Relaxed structures: TiPtSe2Te2

The amount of Br in TiPtSe2Te2 was varied, by putting it in place of one Te atom in cells of 24 and 12 atoms. In each cell the atoms and the lattice relaxed.

Br substituting for Te in TiPtSe2Te2 (P-3m1), 12.5% Br, spin-polarized, relaxed in rev-vdW-DF2 (VASP):
{"group": "P3m1", "cell": {"a": 7.608, "c": 11.455}, "sites": [["Br", "1a", 0, 0, 0.1313], ["Pt", "1c", "2/3", "1/3", 0.9974], ["Pt", "3d", 0.1685, 0.337, 0.9957], ["Se", "1a", 0, 0, 0.626], ["Se", "1b", "1/3", "2/3", 0.3751], ["Se", "3d", 0.0024, 0.5012, 0.629], ["Se", "3d", 0.3357, 0.1679, 0.3781], ["Te", "1b", "1/3", "2/3", 0.8732], ["Te", "3d", 0.0001, 0.5, 0.1299], ["Te", "3d", 0.3356, 0.1678, 0.8642], ["Ti", "1c", "2/3", "1/3", 0.4998], ["Ti", "3d", 0.1676, 0.3352, 0.5021]]}

Br substituting for Te in TiPtSe2Te2 (P-3m1), 25% Br, spin-polarized, relaxed in rev-vdW-DF2 (VASP):
12
Lattice="1.8716 -3.2418 0 1.8716 3.2418 0 0 0 23.5641" pbc="T T T"
Br 1.872 -1.081 1.519
Se 1.872 1.081 4.489
Ti 0 0 5.934
Se 1.872 -1.081 7.412
Te 1.872 1.081 10.217
Pt 0 0 11.773
Te 1.872 -1.081 13.339
Se 1.872 1.081 16.226
Ti 0 0 17.67
Se 1.872 -1.081 19.154
Te 1.872 1.081 21.954
Pt 0 0 23.479
